Crystal record: Au6MgCu7 (Amm2)

This crystal was derived from Au3Ag4 (I4/mmm) by replacing Ag by Mg, then replacing 87.5% of the Mg by Cu in an ordered pattern.

r2SCAN: meta-GGA DFT (our DFT code), gave the structure
HSE06: hybrid DFT (our DFT code), at the r2SCAN geometry
PBEsol: plane-wave DFT (our DFT code), relaxed for itself
PET-MAD-S 1.6: machine-learned potential, relaxed for itself

Computing times, on virtual CPUs of a shared AMD EPYC server
Method | k-points | One run
r2SCAN (our DFT code) | 7×7×7 | 4.1 min on 2 CPUs
r2SCAN (VASP) | 7×7×7 | not given
PBEsol (our DFT code) | 7×7×7 | 3.5 min on 1 CPU
HSE06 (our DFT code) | 7×7×7 | 2.3 min on 16 CPUs
PET-MAD-S 1.6 | n/a | under 1 s on 1 CPU
One run is the wall time to compute the 14-atom cell from scratch, at fixed geometry with those k-points, plus any analysis of its bands, orbitals and charges, which differs between methods.

A machine-learned potential finds that this structure, once disturbed, distorts and gains at least 11 meV per atom. HSE06 tends to make a metal's bands too wide and its moments too large, so a GGA is often nearer to measurement. The density of states is a broadened average over interpolated bands, and can be 20% or more from the value at the Fermi level itself.

The crystal is orthorhombic (Amm2). Its primitive cell in extended XYZ format, in Å:
14
Lattice="4.4003 0 0 0 0 -4.4011 0 10.4803 -2.2006" pbc="T T T"
Cu 0 2.869 -4.401
Cu 2.2 2.864 -2.201
Cu 2.2 7.687 -4.401
Cu 0 7.688 -2.201
Cu 0 8.887 -4.401
Cu 2.2 8.917 -2.201
Cu 2.2 1.55 -4.401
Mg 0 1.483 -2.201
Au 0 10.425 -2.201
Au 2.2 10.425 -4.401
Au 0 6.202 -4.401
Au 2.2 6.206 -2.201
Au 2.2 4.316 -4.401
Au 0 4.323 -2.201

Formation energy (eV/atom): r2SCAN gives −0.071, PBEsol gives −0.069, PET-MAD-S 1.6 gives −0.060
Volume per atom (Å³): r2SCAN gives 14.50, PBEsol gives 14.19, PET-MAD-S 1.6 gives 14.58
Density of states within 0.4 eV of E_F (states/eV per atom): r2SCAN gives 0.28, HSE06 gives 0.24, PBEsol gives 0.30

It has no band gap in r2SCAN. It has none in HSE06 either. The force field EAM has no result, as it relaxes the crystal to another structure.

At 0 K, PBEsol finds a vibration that is very soft or unstable.